Relaxed structures: MnCo4Ni3

In MnCo4Ni3, every Mn atom was replaced by Fe, Cu or Mo. Each began in the structure of MnCo4Ni3, and the atoms and the lattice relaxed within its symmetry.

FeCo4Ni3 (P-4m2), spin-polarized, relaxed in PBE (VASP):
{"group": "P-4m2", "cell": {"a": 3.546, "c": 6.986}, "sites": [["Co", "1a", 0, 0, 0], ["Co", "1c", 0.5, 0.5, 0.5], ["Co", "2g", 0, 0.5, 0.2473], ["Fe", "1d", 0, 0, 0.5], ["Ni", "1b", 0.5, 0.5, 0], ["Ni", "2g", 0, 0.5, 0.7533]]}

CuCo4Ni3 (P-4m2), spin-polarized, relaxed in PBE (VASP):
{"group": "P-4m2", "cell": {"a": 3.567, "c": 6.928}, "sites": [["Co", "1a", 0, 0, 0], ["Co", "1c", 0.5, 0.5, 0.5], ["Co", "2g", 0, 0.5, 0.2458], ["Cu", "1d", 0, 0, 0.5], ["Ni", "1b", 0.5, 0.5, 0], ["Ni", "2g", 0, 0.5, 0.7535]]}
